Relaxed structures from a DFT study of interstitial Ti in GaN (P63mc)

They can include metastable forms and reference structures, such as a clean host or a free molecule. Learned potentials proposed many of the starting structures, and made any amorphous part.

A periodic cell (Ga36N36Ti, charge +4), relaxed in HSE06:
73
Lattice="9.5516 0 0 4.7758 8.2719 0 0 0 10.3689" pbc="T T T"
Ga 3.207 1.849 0.012
Ga 6.36 1.849 0.013
Ga 4.784 4.58 0.012
Ti 14.319 8.264 1.132
N 9.557 1.732 1.901
N 7.956 4.589 1.941
N 11.152 4.588 1.94
N 6.284 7.407 1.899
N 9.553 7.359 1.94
N 12.822 7.401 1.9
N 3.206 1.847 1.958
N 6.349 1.849 1.958
N 4.779 4.568 1.957
Ga 4.777 0.923 2.618
Ga 3.191 3.671 2.618
Ga 6.366 3.672 2.618
Ga 9.554 3.706 2.592
Ga 7.991 6.415 2.592
Ga 11.112 6.412 2.595
Ga 1.743 1.002 2.757
Ga 7.809 1.006 2.763
Ga 4.78 6.255 2.76
N 9.557 3.663 4.515
N 7.952 6.442 4.514
N 11.161 6.442 4.516
N 1.604 0.924 4.621
N 4.782 0.931 4.552
N 7.959 0.925 4.624
N 3.2 3.673 4.552
N 6.366 3.673 4.552
N 4.782 6.427 4.621
Ga 3.218 1.856 5.239
Ga 6.345 1.857 5.241
Ga 9.558 1.859 5.223
Ga 4.782 4.563 5.24
Ga 7.956 4.592 5.156
Ga 11.16 4.59 5.155
Ga 6.39 7.345 5.222
Ga 12.725 7.344 5.222
Ga 9.556 7.367 5.155
N 7.948 4.586 7.095
N 11.16 4.584 7.094
N 9.552 7.367 7.094
N 3.189 1.837 7.179
N 6.368 1.837 7.182
N 9.554 1.847 7.179
N 4.778 4.591 7.181
N 6.379 7.346 7.177
N 12.729 7.345 7.18
Ga 1.603 0.922 7.738
Ga 7.956 0.923 7.738
Ga 9.553 3.727 7.687
Ga 4.78 6.423 7.737
Ga 8.007 6.406 7.687
Ga 11.098 6.405 7.683
Ga 4.778 0.912 7.785
Ga 3.182 3.677 7.785
Ga 6.375 3.678 7.785
N 4.785 0.918 9.743
N 3.19 3.68 9.742
N 6.378 3.679 9.742
N 9.557 3.791 9.659
N 8.062 6.378 9.659
N 11.053 6.378 9.655
N 1.554 0.894 9.785
N 8.02 0.89 9.793
N 4.783 6.496 9.791
Ga 9.563 2.033 10.075
Ga 6.543 7.262 10.077
Ga 12.573 7.256 10.059
Ga 7.951 4.589 10.367
Ga 11.165 4.588 10.364
Ga 9.558 7.371 10.363

A periodic cell (Ga36N36Ti, charge +3, atomic moments summing to 0.9 μB), relaxed in HSE06:
73
Lattice="9.5516 0 0 4.7758 8.2719 0 0 0 10.3689" pbc="T T T"
Ga 9.569 1.864 0.01
Ga 7.977 4.61 0.04
Ga 11.159 4.611 0.039
Ga 6.385 7.344 0.017
Ga 9.568 7.346 0.024
Ga 12.751 7.345 0.019
Ti 4.791 3.107 1.002
N 3.251 1.921 1.909
N 6.332 1.922 1.918
N 9.566 1.871 1.953
N 7.986 4.63 1.986
N 11.145 4.632 1.985
N 6.382 7.377 1.961
N 9.565 7.374 1.966
N 12.749 7.377 1.961
N 4.792 4.585 2.089
Ga 1.596 0.947 2.588
Ga 7.983 0.947 2.588
Ga 9.566 3.705 2.62
Ga 4.79 6.484 2.627
Ga 7.981 6.466 2.619
Ga 11.149 6.467 2.619
Ga 4.79 0.875 2.667
Ga 3.058 3.745 2.788
Ga 6.521 3.745 2.788
N 1.618 0.961 4.521
N 7.969 0.96 4.521
N 4.794 0.943 4.58
N 9.57 3.709 4.561
N 4.793 6.464 4.574
N 7.987 6.458 4.558
N 11.151 6.458 4.559
N 3.191 3.708 4.67
N 6.396 3.707 4.671
Ga 3.196 1.839 5.215
Ga 6.391 1.838 5.216
Ga 9.569 1.872 5.172
Ga 4.793 4.645 5.238
Ga 8.013 4.644 5.24
Ga 11.125 4.644 5.24
Ga 6.406 7.391 5.155
Ga 9.568 7.369 5.221
Ga 12.731 7.391 5.155
N 9.564 1.868 7.122
N 6.418 7.384 7.094
N 12.709 7.386 7.094
N 3.197 1.83 7.165
N 6.381 1.831 7.165
N 7.987 4.619 7.181
N 11.141 4.621 7.181
N 9.564 7.367 7.173
N 4.787 4.631 7.283
Ga 4.787 6.599 7.639
Ga 1.579 0.925 7.729
Ga 7.999 0.925 7.73
Ga 3.129 3.647 7.723
Ga 6.448 3.647 7.722
Ga 4.789 0.92 7.784
Ga 9.565 3.689 7.809
Ga 7.975 6.457 7.798
Ga 11.154 6.458 7.799
Ga 4.794 4.775 9.564
N 4.791 6.588 9.62
N 1.532 0.879 9.686
N 8.055 0.879 9.686
N 4.794 0.961 9.775
N 3.232 3.643 9.775
N 6.355 3.642 9.775
N 9.569 3.693 9.762
N 7.968 6.438 9.753
N 11.169 6.439 9.754
Ga 3.056 1.713 10.248
Ga 6.531 1.714 10.253

A periodic cell (Ga36N36Ti, charge +2, atomic moments summing to 1.8 μB), relaxed in HSE06:
73
Lattice="9.5516 0 0 4.7758 8.2719 0 0 0 10.3689" pbc="T T T"
Ga 3.2 1.845 0.012
Ga 6.37 1.841 0.013
Ga 4.782 4.592 0.012
Ga 7.952 4.589 0.01
Ga 11.162 4.589 0.006
Ga 9.558 7.368 0.006
Ti 0.02 0.008 0.92
N 11.145 4.591 1.949
N 9.552 7.351 1.949
N 12.737 7.351 1.948
N 3.204 1.846 1.96
N 6.353 1.846 1.959
N 9.553 1.827 1.953
N 4.778 4.573 1.959
N 7.961 4.593 1.95
N 6.361 7.354 1.952
Ga 4.778 0.917 2.607
Ga 3.187 3.674 2.607
Ga 6.368 3.674 2.609
Ga 9.554 3.682 2.599
Ga 7.968 6.429 2.599
Ga 11.134 6.425 2.602
Ga 1.687 0.971 2.694
Ga 7.871 0.966 2.691
Ga 4.775 6.328 2.691
N 4.783 0.928 4.55
N 3.196 3.675 4.55
N 9.557 3.672 4.537
N 7.96 6.438 4.537
N 11.152 6.437 4.537
N 1.605 0.925 4.598
N 7.959 0.924 4.595
N 6.367 3.674 4.551
N 4.781 6.428 4.595
Ga 3.207 1.85 5.218
Ga 6.359 1.848 5.22
Ga 9.556 1.849 5.206
Ga 4.781 4.58 5.22
Ga 7.959 4.593 5.16
Ga 11.156 4.593 5.162
Ga 6.381 7.349 5.205
Ga 12.732 7.349 5.204
Ga 9.557 7.362 5.162
N 7.948 4.585 7.103
N 11.159 4.586 7.104
N 9.554 7.366 7.105
N 3.189 1.838 7.164
N 6.37 1.836 7.167
N 9.553 1.841 7.167
N 4.778 4.593 7.167
N 6.374 7.348 7.166
N 12.733 7.348 7.161
Ga 9.553 3.712 7.694
Ga 7.994 6.412 7.693
Ga 11.118 6.415 7.699
Ga 1.601 0.921 7.761
Ga 4.778 0.915 7.782
Ga 7.957 0.915 7.769
Ga 3.185 3.676 7.782
Ga 6.371 3.675 7.782
Ga 4.774 6.428 7.768
N 4.785 0.919 9.739
N 3.19 3.68 9.739
N 6.376 3.678 9.74
N 9.555 3.802 9.653
N 8.072 6.37 9.652
N 11.047 6.375 9.655
N 1.584 0.912 9.761
N 7.993 0.901 9.767
N 4.779 6.468 9.766
Ga 9.563 2.068 10.179
Ga 6.575 7.244 10.177
Ga 12.536 7.235 10.226

A periodic cell (Ga36N36Ti, charge +1, atomic moments summing to 0.9 μB), relaxed in HSE06:
73
Lattice="9.5516 0 0 4.7758 8.2719 0 0 0 10.3689" pbc="T T T"
Ga 3.218 1.84 0.03
Ga 4.795 4.576 0.035
Ga 7.952 4.602 0.016
Ga 11.151 4.594 0.026
Ga 9.537 7.356 0.018
Ga 6.417 1.809 0.073
Ti 9.328 0.189 1.36
N 9.888 2.019 1.721
N 12.721 7.046 1.761
N 3.272 1.846 1.978
N 6.373 1.821 2.032
N 4.816 4.539 1.98
N 7.955 4.595 1.967
N 11.154 4.599 1.966
N 9.529 7.348 1.968
N 6.308 7.403 1.958
Ga 4.8 0.91 2.637
Ga 6.382 3.649 2.636
Ga 3.196 3.678 2.597
Ga 9.575 3.693 2.572
Ga 7.937 6.435 2.599
Ga 11.125 6.41 2.582
Ga 1.736 1.027 2.708
Ga 4.736 6.294 2.697
Ga 7.852 0.944 2.918
N 9.538 3.661 4.533
N 7.942 6.439 4.54
N 11.14 6.445 4.543
N 1.594 0.944 4.608
N 4.768 0.926 4.585
N 3.188 3.677 4.55
N 6.355 3.672 4.585
N 4.751 6.423 4.603
N 7.884 0.942 4.801
Ga 9.541 1.85 5.241
Ga 3.199 1.858 5.232
Ga 4.769 4.578 5.23
Ga 7.946 4.597 5.177
Ga 11.143 4.59 5.152
Ga 6.36 7.354 5.187
Ga 9.537 7.359 5.183
Ga 6.301 1.871 5.315
Ga 12.712 7.337 5.261
N 7.937 4.597 7.124
N 11.153 4.583 7.096
N 6.364 7.344 7.131
N 9.531 7.361 7.129
N 3.204 1.844 7.166
N 6.356 1.838 7.245
N 9.556 1.843 7.195
N 4.777 4.574 7.171
N 12.725 7.33 7.208
Ga 1.623 0.907 7.741
Ga 9.546 3.722 7.711
Ga 11.094 6.404 7.724
Ga 4.773 0.91 7.832
Ga 7.96 0.909 7.812
Ga 3.177 3.677 7.8
Ga 6.368 3.675 7.831
Ga 4.791 6.41 7.765
Ga 7.959 6.425 7.755
N 9.549 3.799 9.644
N 1.654 0.908 9.686
N 4.807 6.411 9.72
N 7.976 6.421 9.716
N 11.042 6.382 9.656
N 4.81 0.915 9.78
N 8.031 0.879 9.823
N 3.189 3.68 9.755
N 6.387 3.651 9.781
Ga 9.687 2.024 10.126
Ga 12.63 7.164 10.174
Ga 6.434 7.327 10.291

A periodic cell (Ga36N36Ti, atomic moments summing to 1.9 μB), relaxed in HSE06:
73
Lattice="9.5516 0 0 4.7758 8.2719 0 0 0 10.3689" pbc="T T T"
Ga 3.193 1.841 0.021
Ga 6.369 1.839 0.021
Ga 4.779 4.593 0.021
Ga 7.955 4.59 0.007
Ga 11.156 4.59 0.006
Ga 9.555 7.362 0.005
Ti 4.773 8.267 0.98
N 9.569 1.925 1.921
N 6.454 7.318 1.925
N 12.66 7.308 1.915
N 3.207 1.848 1.968
N 6.362 1.846 1.969
N 4.782 4.583 1.969
N 7.966 4.596 1.953
N 11.147 4.595 1.951
N 9.555 7.351 1.95
Ga 4.782 0.916 2.602
Ga 3.188 3.678 2.602
Ga 6.374 3.677 2.604
Ga 9.557 3.699 2.604
Ga 7.987 6.421 2.605
Ga 11.125 6.42 2.6
Ga 1.652 0.949 2.66
Ga 7.916 0.944 2.659
Ga 4.78 6.38 2.66
N 4.782 0.926 4.55
N 3.195 3.675 4.55
N 9.557 3.677 4.548
N 7.965 6.434 4.55
N 11.149 6.435 4.546
N 1.604 0.923 4.583
N 7.96 0.923 4.582
N 6.369 3.675 4.551
N 4.782 6.429 4.582
Ga 3.201 1.845 5.207
Ga 6.364 1.845 5.207
Ga 9.558 1.843 5.197
Ga 4.782 4.585 5.207
Ga 7.958 4.592 5.166
Ga 11.157 4.592 5.163
Ga 6.377 7.353 5.197
Ga 9.557 7.363 5.164
Ga 12.737 7.351 5.196
N 7.948 4.586 7.106
N 11.159 4.584 7.103
N 9.552 7.367 7.104
N 3.187 1.837 7.158
N 6.369 1.837 7.158
N 9.553 1.838 7.158
N 4.778 4.594 7.159
N 12.735 7.35 7.158
N 6.37 7.351 7.159
Ga 9.553 3.704 7.704
Ga 7.986 6.416 7.704
Ga 11.117 6.415 7.701
Ga 1.598 0.92 7.785
Ga 4.778 0.918 7.785
Ga 7.957 0.919 7.784
Ga 3.187 3.674 7.786
Ga 6.368 3.674 7.787
Ga 4.777 6.428 7.786
N 9.553 3.792 9.646
N 8.062 6.374 9.645
N 11.043 6.373 9.641
N 4.781 0.917 9.739
N 3.187 3.677 9.74
N 6.371 3.676 9.741
N 1.591 0.916 9.767
N 7.969 0.914 9.765
N 4.777 6.442 9.767
Ga 9.56 2.057 10.231
Ga 6.566 7.247 10.236
Ga 12.545 7.243 10.221

A periodic cell (Ga36N36Ti), relaxed in HSE06:
73
Lattice="9.5516 0 0 4.7758 8.2719 0 0 0 10.3689" pbc="T T T"
Ga 3.194 1.84 0.048
Ga 7.959 4.588 0.015
Ga 11.143 4.59 0.031
Ga 9.54 7.35 0.015
Ga 6.381 1.825 0.069
Ga 4.785 4.62 0.06
Ti 9.372 0.156 1.413
N 9.932 2.003 1.726
N 12.693 7.029 1.714
N 6.424 7.382 1.892
N 3.263 1.858 1.995
N 6.321 1.859 2.021
N 4.813 4.609 2.01
N 7.97 4.572 1.966
N 11.15 4.595 1.971
N 9.542 7.348 1.966
Ga 4.788 0.914 2.632
Ga 3.206 3.697 2.599
Ga 6.364 3.675 2.634
Ga 9.586 3.664 2.569
Ga 7.96 6.418 2.587
Ga 11.135 6.411 2.568
Ga 1.736 0.986 2.726
Ga 4.739 6.403 2.743
Ga 7.83 0.959 2.875
N 9.546 3.65 4.534
N 7.955 6.426 4.54
N 11.147 6.438 4.538
N 1.62 0.933 4.638
N 4.766 0.922 4.582
N 3.193 3.676 4.557
N 6.354 3.675 4.587
N 4.762 6.41 4.658
N 7.868 0.949 4.792
Ga 9.539 1.826 5.22
Ga 3.206 1.86 5.24
Ga 4.77 4.574 5.243
Ga 7.953 4.583 5.174
Ga 11.147 4.585 5.151
Ga 6.373 7.345 5.198
Ga 12.718 7.349 5.247
Ga 9.546 7.356 5.173
Ga 6.296 1.873 5.307
N 7.94 4.583 7.121
N 11.15 4.576 7.097
N 6.377 7.337 7.138
N 9.535 7.363 7.117
N 9.552 1.832 7.179
N 3.203 1.852 7.174
N 6.333 1.851 7.235
N 4.771 4.577 7.184
N 12.72 7.332 7.198
Ga 1.619 0.905 7.74
Ga 9.547 3.701 7.72
Ga 7.971 6.413 7.749
Ga 11.095 6.402 7.721
Ga 4.764 0.91 7.837
Ga 7.938 0.918 7.793
Ga 3.178 3.679 7.819
Ga 6.36 3.68 7.841
Ga 4.79 6.42 7.767
N 11.043 6.374 9.644
N 1.653 0.903 9.675
N 9.551 3.758 9.653
N 4.809 6.439 9.714
N 7.999 6.397 9.691
N 4.782 0.913 9.78
N 7.957 0.906 9.771
N 3.191 3.687 9.772
N 6.367 3.674 9.787
Ga 9.648 1.966 10.149
Ga 12.622 7.212 10.167
Ga 6.466 7.326 10.286

A periodic cell (Ga36N36Ti, charge +1, atomic moments summing to 2.5 μB), relaxed in HSE06:
73
Lattice="9.5516 0 0 4.7758 8.2719 0 0 0 10.3689" pbc="T T T"
Ga 3.193 1.841 0.021
Ga 6.368 1.841 0.021
Ga 4.78 4.591 0.021
Ga 7.956 4.59 0.01
Ga 11.157 4.59 0.008
Ga 9.557 7.363 0.007
Ti 4.776 8.268 0.971
N 9.56 1.919 1.931
N 6.444 7.314 1.933
N 12.671 7.314 1.928
N 3.202 1.845 1.969
N 6.36 1.844 1.969
N 4.78 4.581 1.969
N 7.966 4.596 1.954
N 11.145 4.596 1.951
N 9.555 7.348 1.95
Ga 4.78 0.915 2.602
Ga 3.186 3.677 2.602
Ga 6.373 3.676 2.603
Ga 9.556 3.698 2.606
Ga 7.984 6.422 2.606
Ga 11.128 6.422 2.603
Ga 1.648 0.947 2.657
Ga 7.915 0.947 2.656
Ga 4.781 6.377 2.656
N 4.783 0.926 4.55
N 3.196 3.676 4.55
N 7.968 6.435 4.55
N 11.149 6.435 4.548
N 1.603 0.924 4.579
N 7.962 0.924 4.578
N 6.37 3.676 4.551
N 9.559 3.68 4.55
N 4.783 6.431 4.577
Ga 3.2 1.846 5.206
Ga 6.365 1.846 5.206
Ga 9.559 1.846 5.195
Ga 4.782 4.587 5.206
Ga 7.959 4.593 5.169
Ga 11.158 4.593 5.168
Ga 6.379 7.352 5.193
Ga 9.558 7.363 5.168
Ga 12.738 7.352 5.193
N 7.947 4.585 7.11
N 11.158 4.584 7.109
N 9.552 7.366 7.109
N 3.186 1.836 7.157
N 6.367 1.837 7.157
N 9.553 1.838 7.158
N 4.777 4.591 7.157
N 6.371 7.349 7.155
N 12.734 7.349 7.156
Ga 9.553 3.704 7.706
Ga 7.986 6.416 7.705
Ga 11.118 6.416 7.704
Ga 1.598 0.919 7.78
Ga 4.777 0.918 7.785
Ga 7.956 0.919 7.777
Ga 3.186 3.673 7.785
Ga 6.368 3.673 7.786
Ga 4.778 6.426 7.777
N 4.782 0.918 9.74
N 3.188 3.677 9.74
N 6.374 3.677 9.742
N 9.555 3.785 9.653
N 8.057 6.378 9.652
N 11.056 6.379 9.651
N 1.594 0.918 9.762
N 7.966 0.918 9.758
N 4.78 6.435 9.758
Ga 9.557 2.047 10.229
Ga 6.555 7.249 10.231
Ga 12.56 7.249 10.222

A periodic cell (Ga36N36Ti, charge +4), relaxed in DD-RSH-CAM:
73
Lattice="9.5516 0 0 4.7758 8.2719 0 0 0 10.3689" pbc="T T T"
Ga 3.207 1.849 0.01
Ga 6.361 1.849 0.012
Ga 4.784 4.58 0.012
Ga 7.955 4.59 0.01
Ga 11.164 4.591 0.009
Ga 9.56 7.369 0.009
Ti 14.314 8.262 1.115
N 9.554 1.731 1.893
N 6.279 7.406 1.892
N 12.824 7.401 1.895
N 3.211 1.85 1.96
N 6.341 1.853 1.961
N 4.778 4.559 1.961
N 7.952 4.587 1.957
N 11.154 4.586 1.958
N 9.553 7.361 1.958
Ga 4.776 0.925 2.636
Ga 3.191 3.669 2.636
Ga 6.364 3.671 2.638
Ga 9.552 3.716 2.611
Ga 7.999 6.409 2.612
Ga 11.104 6.408 2.618
Ga 1.739 1.001 2.728
Ga 7.811 1.008 2.736
Ga 4.781 6.255 2.736
N 9.559 3.667 4.533
N 7.956 6.442 4.533
N 11.162 6.442 4.538
N 1.607 0.926 4.604
N 4.783 0.931 4.561
N 7.958 0.927 4.61
N 3.199 3.674 4.562
N 6.368 3.675 4.563
N 4.783 6.425 4.609
Ga 3.218 1.856 5.226
Ga 6.345 1.858 5.229
Ga 9.56 1.856 5.206
Ga 4.783 4.563 5.229
Ga 7.954 4.59 5.173
Ga 11.165 4.589 5.173
Ga 6.388 7.349 5.205
Ga 12.731 7.348 5.208
Ga 9.558 7.372 5.173
N 7.947 4.585 7.108
N 11.158 4.583 7.107
N 9.55 7.366 7.108
N 3.192 1.839 7.175
N 6.36 1.841 7.178
N 9.553 1.849 7.169
N 4.777 4.582 7.177
N 6.381 7.343 7.168
N 12.726 7.343 7.177
Ga 1.605 0.923 7.707
Ga 7.951 0.927 7.706
Ga 9.552 3.727 7.694
Ga 4.782 6.417 7.706
Ga 8.006 6.405 7.695
Ga 11.096 6.403 7.691
Ga 4.776 0.913 7.801
Ga 3.182 3.675 7.8
Ga 6.372 3.676 7.802
N 9.559 3.792 9.669
N 8.064 6.378 9.669
N 11.054 6.379 9.665
N 1.559 0.897 9.771
N 4.786 0.916 9.753
N 8.016 0.895 9.778
N 3.187 3.683 9.752
N 6.382 3.682 9.753
N 4.786 6.491 9.779
Ga 9.564 2.02 10.038
Ga 6.534 7.268 10.046
Ga 12.588 7.265 10.006

A periodic cell (Ga36N36Ti, charge +3, atomic moments summing to 0.9 μB), relaxed in DD-RSH-CAM:
73
Lattice="9.5516 0 0 4.7758 8.2719 0 0 0 10.3689" pbc="T T T"
Ga 9.57 1.86 0.006
Ga 7.978 4.613 0.036
Ga 11.161 4.614 0.036
Ga 6.385 7.346 0.012
Ga 9.569 7.347 0.023
Ga 12.754 7.346 0.013
Ti 4.789 3.103 0.996
N 3.251 1.92 1.902
N 6.329 1.921 1.909
N 9.564 1.871 1.953
N 7.989 4.633 1.99
N 11.141 4.633 1.99
N 6.38 7.374 1.962
N 9.564 7.37 1.97
N 12.747 7.375 1.961
N 4.792 4.581 2.102
Ga 1.593 0.943 2.587
Ga 7.981 0.944 2.587
Ga 9.564 3.703 2.631
Ga 4.787 6.486 2.645
Ga 7.978 6.468 2.632
Ga 11.149 6.469 2.632
Ga 4.79 0.873 2.668
Ga 3.056 3.747 2.786
Ga 6.522 3.746 2.786
N 1.62 0.96 4.526
N 7.971 0.959 4.526
N 4.795 0.944 4.578
N 9.571 3.709 4.566
N 4.794 6.466 4.59
N 7.988 6.46 4.566
N 11.153 6.46 4.567
N 3.191 3.709 4.672
N 6.399 3.708 4.673
Ga 3.199 1.84 5.204
Ga 6.391 1.839 5.203
Ga 9.571 1.874 5.174
Ga 4.795 4.645 5.228
Ga 8.016 4.644 5.231
Ga 11.124 4.645 5.232
Ga 6.409 7.39 5.168
Ga 9.57 7.37 5.213
Ga 12.731 7.39 5.168
N 9.563 1.871 7.121
N 6.417 7.381 7.102
N 12.71 7.382 7.103
N 3.196 1.83 7.157
N 6.379 1.829 7.156
N 7.99 4.62 7.181
N 11.135 4.621 7.181
N 9.563 7.362 7.172
N 4.788 4.636 7.291
Ga 1.578 0.926 7.712
Ga 7.997 0.925 7.712
Ga 3.13 3.649 7.704
Ga 6.447 3.646 7.704
Ga 4.788 6.601 7.658
Ga 4.788 0.917 7.777
Ga 9.563 3.689 7.826
Ga 7.975 6.456 7.812
Ga 11.151 6.457 7.812
Ga 4.793 4.769 9.567
N 4.792 6.581 9.631
N 1.532 0.88 9.676
N 8.057 0.88 9.675
N 4.794 0.96 9.769
N 3.234 3.647 9.772
N 6.353 3.647 9.774
N 9.57 3.693 9.771
N 7.97 6.441 9.76
N 11.171 6.441 9.76
Ga 3.058 1.715 10.225
Ga 6.53 1.716 10.23

A periodic cell (Ga36N36Ti, charge +2, atomic moments summing to 1.8 μB), relaxed in DD-RSH-CAM:
73
Lattice="9.5516 0 0 4.7758 8.2719 0 0 0 10.3689" pbc="T T T"
Ga 3.201 1.845 0.012
Ga 6.369 1.844 0.012
Ga 4.784 4.59 0.011
Ga 7.955 4.591 0.009
Ga 11.161 4.592 0.007
Ga 9.559 7.365 0.007
Ti 0.014 0.005 0.91
N 12.735 7.349 1.94
N 3.205 1.847 1.964
N 6.35 1.846 1.962
N 9.553 1.831 1.954
N 4.777 4.571 1.962
N 7.96 4.592 1.954
N 11.144 4.592 1.955
N 9.552 7.349 1.955
N 6.365 7.353 1.954
Ga 4.778 0.916 2.617
Ga 3.185 3.675 2.617
Ga 6.368 3.673 2.617
Ga 9.552 3.684 2.614
Ga 7.97 6.426 2.614
Ga 11.132 6.424 2.617
Ga 1.687 0.971 2.691
Ga 7.871 0.965 2.686
Ga 4.775 6.329 2.686
N 1.607 0.926 4.596
N 4.784 0.928 4.555
N 7.962 0.924 4.591
N 3.197 3.676 4.555
N 6.37 3.676 4.556
N 9.559 3.675 4.551
N 4.783 6.429 4.591
N 7.963 6.438 4.551
N 11.155 6.438 4.552
Ga 6.361 1.849 5.207
Ga 9.558 1.848 5.197
Ga 3.208 1.85 5.208
Ga 4.783 4.581 5.207
Ga 7.958 4.593 5.172
Ga 11.16 4.593 5.173
Ga 6.381 7.351 5.197
Ga 9.559 7.366 5.172
Ga 12.737 7.352 5.197
N 7.946 4.584 7.11
N 11.157 4.584 7.11
N 9.552 7.365 7.11
N 3.189 1.838 7.16
N 6.364 1.837 7.16
N 9.551 1.842 7.161
N 4.775 4.588 7.16
N 6.374 7.345 7.161
N 12.73 7.346 7.157
Ga 1.599 0.92 7.745
Ga 9.551 3.711 7.693
Ga 7.992 6.412 7.693
Ga 11.115 6.414 7.693
Ga 4.777 0.915 7.786
Ga 7.954 0.917 7.753
Ga 3.184 3.674 7.786
Ga 6.368 3.673 7.784
Ga 4.774 6.425 7.751
N 4.785 0.917 9.742
N 3.189 3.681 9.742
N 6.378 3.68 9.742
N 9.557 3.799 9.655
N 8.07 6.374 9.655
N 11.049 6.377 9.653
N 1.583 0.911 9.756
N 7.993 0.906 9.758
N 4.783 6.465 9.757
Ga 9.561 2.064 10.18
Ga 6.57 7.245 10.18
Ga 12.546 7.241 10.198

A periodic cell (Ga36N36Ti, charge +1, atomic moments summing to 0.9 μB), relaxed in DD-RSH-CAM:
73
Lattice="9.5516 0 0 4.7758 8.2719 0 0 0 10.3689" pbc="T T T"
Ga 3.22 1.836 0.021
Ga 4.8 4.577 0.026
Ga 7.952 4.607 0.016
Ga 11.151 4.599 0.013
Ga 9.536 7.354 0.016
Ga 6.416 1.811 0.068
Ti 9.316 0.188 1.36
N 9.886 2.017 1.728
N 12.721 7.044 1.763
N 3.272 1.843 1.976
N 6.36 1.828 2.029
N 4.816 4.536 1.98
N 7.949 4.595 1.97
N 11.154 4.598 1.954
N 6.306 7.4 1.961
N 9.526 7.35 1.973
Ga 3.194 3.677 2.59
Ga 9.574 3.702 2.558
Ga 7.939 6.432 2.611
Ga 11.118 6.404 2.574
Ga 4.799 0.913 2.655
Ga 1.738 1.022 2.7
Ga 6.378 3.647 2.656
Ga 4.738 6.29 2.693
Ga 7.826 0.956 2.914
N 3.186 3.679 4.543
N 9.54 3.664 4.529
N 11.139 6.444 4.542
N 1.596 0.945 4.604
N 4.771 0.928 4.597
N 6.357 3.67 4.6
N 4.753 6.423 4.602
N 7.945 6.439 4.551
N 7.878 0.948 4.799
Ga 9.536 1.85 5.224
Ga 3.199 1.862 5.22
Ga 4.766 4.577 5.22
Ga 7.948 4.594 5.185
Ga 11.146 4.589 5.16
Ga 12.713 7.344 5.242
Ga 6.36 7.355 5.183
Ga 9.541 7.362 5.188
Ga 6.303 1.87 5.346
N 7.937 4.595 7.13
N 11.154 4.58 7.1
N 6.365 7.344 7.122
N 9.532 7.361 7.132
N 3.206 1.845 7.163
N 9.555 1.842 7.188
N 4.776 4.568 7.168
N 12.725 7.332 7.2
N 6.359 1.835 7.27
Ga 1.621 0.908 7.722
Ga 9.546 3.716 7.708
Ga 4.791 6.409 7.742
Ga 7.957 6.427 7.741
Ga 11.098 6.406 7.713
Ga 4.769 0.909 7.844
Ga 7.968 0.907 7.832
Ga 3.18 3.673 7.813
Ga 6.366 3.676 7.845
N 9.548 3.798 9.647
N 1.658 0.908 9.678
N 4.811 6.406 9.706
N 7.975 6.424 9.713
N 11.045 6.388 9.652
N 4.812 0.912 9.783
N 8.038 0.879 9.838
N 3.191 3.68 9.761
N 6.391 3.653 9.786
Ga 9.7 2.025 10.143
Ga 12.64 7.157 10.173
Ga 6.43 7.329 10.294

A periodic cell (Ga36N36Ti, atomic moments summing to 1.9 μB), relaxed in DD-RSH-CAM:
73
Lattice="9.5516 0 0 4.7758 8.2719 0 0 0 10.3689" pbc="T T T"
Ga 3.195 1.841 0.02
Ga 6.371 1.839 0.02
Ga 4.78 4.594 0.021
Ga 7.959 4.593 0.004
Ga 11.153 4.591 0.001
Ga 9.556 7.359 0.001
Ti 4.774 8.268 0.977
N 9.567 1.925 1.919
N 11.144 4.595 1.949
N 6.454 7.317 1.922
N 9.553 7.348 1.949
N 12.66 7.308 1.914
N 3.205 1.847 1.973
N 6.362 1.844 1.974
N 4.781 4.583 1.974
N 7.966 4.596 1.953
Ga 4.781 0.912 2.606
Ga 3.184 3.679 2.606
Ga 6.374 3.677 2.609
Ga 9.556 3.7 2.609
Ga 7.987 6.42 2.613
Ga 11.123 6.419 2.601
Ga 1.649 0.947 2.667
Ga 7.919 0.943 2.666
Ga 4.78 6.382 2.667
N 11.153 6.437 4.55
N 1.606 0.924 4.587
N 4.784 0.928 4.552
N 7.962 0.924 4.586
N 3.199 3.675 4.552
N 6.369 3.675 4.554
N 9.559 3.676 4.555
N 4.784 6.431 4.586
N 7.965 6.437 4.557
Ga 3.203 1.847 5.204
Ga 6.366 1.846 5.203
Ga 9.561 1.842 5.198
Ga 4.784 4.587 5.204
Ga 7.958 4.592 5.168
Ga 11.161 4.593 5.166
Ga 6.377 7.355 5.199
Ga 9.56 7.366 5.167
Ga 12.741 7.353 5.197
N 7.945 4.583 7.104
N 11.159 4.582 7.101
N 9.551 7.368 7.101
N 3.188 1.838 7.16
N 6.365 1.838 7.159
N 9.552 1.837 7.161
N 4.777 4.591 7.162
N 6.369 7.35 7.162
N 12.732 7.348 7.16
Ga 9.552 3.704 7.693
Ga 7.986 6.415 7.693
Ga 11.115 6.413 7.692
Ga 1.598 0.92 7.786
Ga 4.776 0.917 7.791
Ga 7.954 0.919 7.782
Ga 3.185 3.674 7.793
Ga 6.367 3.673 7.795
Ga 4.775 6.425 7.787
N 9.554 3.79 9.638
N 8.061 6.375 9.637
N 11.045 6.374 9.636
N 4.782 0.917 9.742
N 3.187 3.678 9.744
N 6.373 3.677 9.746
N 1.592 0.916 9.764
N 7.97 0.913 9.76
N 4.777 6.443 9.764
Ga 9.56 2.053 10.214
Ga 6.563 7.249 10.218
Ga 12.549 7.245 10.207
